PdNiAgSn (I-4m2)

PdNiAgSn was modelled from PdNiCuSn (I-4m2) by replacing Cu by Ag.

How was it computed?
PBEsol: plane-wave DFT (our DFT code), gave the structure
SevenNet-0: machine-learned potential, relaxed for itself

Computing times, on virtual CPUs of a shared AMD EPYC server
Method | k-points | One run
PBEsol (our DFT code) | 13×13×13 | 52 s on 1 CPU
mBEEF (VASP) | 13×13×13 | not given
revTPSS (VASP) | 13×13×13 | not given
HSE06 (our DFT code) | 11×11×11 | 59 s on 8 CPUs
HSEsol (our DFT code) | 11×11×11 | 62 s on 8 CPUs
SevenNet-0 | n/a | under 1 s on 1 CPU
One run is the wall time to compute the 4-atom cell from scratch, at fixed geometry with those k-points, plus any analysis of its bands, orbitals and charges, which differs between methods.

The cell's proportions changed by 28% as it relaxed. The properties listed below are for a state with no moment on Ni. The plasma energy is the unscreened one, from the bands' slopes on the Fermi surface, which was sampled on a fine grid of its own, and not on the k-mesh. It is not the plasmon's energy, which is shifted by transitions between bands. Among metals that have been measured, Drude fits to optical data mostly come within 10% of such values for simple and noble metals. They are up to about 40% lower for transition metals and their compounds, and lower still for strongly correlated ones. The mean over directions is a root mean square. The product ρλ of resistivity and mean free path follows from the Fermi surface alone, which was sampled on a fine grid of its own, and not on the k-mesh. It assumes one mean free path λ for all electrons, and gives neither ρ nor λ by itself. The smaller it is, the less resistivity a thin film's or wire's surfaces add. As a guide to real films it is rough: among metals that have been measured, fits to resistivity against thickness match it for some, and are larger for most, at times tenfold. The mean over directions is a harmonic one.

Where are the atoms?
The crystal is tetragonal (I-4m2). Its primitive cell in JSON:
{"lattice_angstrom": [[-2.1826, 2.1826, 3.2172], [2.1826, -2.1826, 3.2172], [2.1826, 2.1826, -3.2172]], "species": ["Ni", "Ag", "Pd", "Sn"], "fractional": [[0.0, 0.0, 0.0], [0.25, 0.75, 0.5], [0.5, 0.5, 0.0], [0.75, 0.25, 0.5]]}

What is known of its stability?
At 0 K, PBEsol finds an imaginary vibration in a supercell of 500 atoms, which may only come from too few k-points.

What does the calculation predict?
Property | Method and value
Formation energy (eV/atom) | PBEsol gives −0.215, SevenNet-0 gives −0.203
Volume per atom (Å³) | PBEsol gives 15.33, SevenNet-0 gives 16.13
Drude plasma energy (mean over directions), in eV | PBEsol gives 6.89
Resistivity times mean free path, ρλ (mean over directions), in 10⁻¹⁶ Ω m² | PBEsol gives 7.97

It has no band gap in PBEsol. It has none in HSE06 or HSEsol either.